Trigonal Ge3SiS8 from first principles

Ge3SiS8 was built from Sn3SiS8 (R-3m; itself made from SnS2 by substitution) by replacing Sn by Ge.

How was it computed?
The geometry is from LDA (VASP, 500 eV cutoff) under symmetry constraints. Values from the machine-learned potential PET-OMAD-S follow a separate relaxation.

Computing times, on virtual CPUs of a shared server
Method | k-points | One run
LDA (VASP) | 5×5×5 | 3.8 min on 1 CPU
PET-OMAD-S | n/a | under 1 s on 1 CPU
One run is the wall time to compute the 12-atom cell from scratch, at fixed geometry with those k-points, plus any analysis of its bands, orbitals and charges, which differs between methods.

The formation energy's elemental references include the S8 molecule.

Where are the atoms?
The crystal is trigonal (R-3m). Its primitive cell in extended XYZ format, in Å:
12
Lattice="3.4061 1.9665 5.4331 -3.4061 1.9665 5.4331 0 -3.933 5.4331" pbc="T T T"
Si 0 0 8.15
S 0 0 12.219
S 1.649 -0.952 9.454
S 0 1.904 9.454
S -1.649 -0.952 9.454
S 0 0 4.08
S -1.649 0.952 6.846
S 0 -1.904 6.846
S 1.649 0.952 6.846
Ge 1.703 -0.983 5.433
Ge 0 1.967 5.433
Ge -1.703 -0.983 5.433

Si has 6 S at 2.31 Å; Ge has 6 S at 2.39 to 2.40 Å.

What does the calculation predict?
Method | Formation energy (eV/atom) | Volume per atom (Å³) | Bulk modulus (GPa)
LDA | −0.438 | 18.20 | n/a
PET-OMAD-S | −0.377 | 18.31 | 61

It has no band gap in LDA.

What is known of its stability?
At 0 K, PET-OMAD-S finds no imaginary vibration at the zone centre.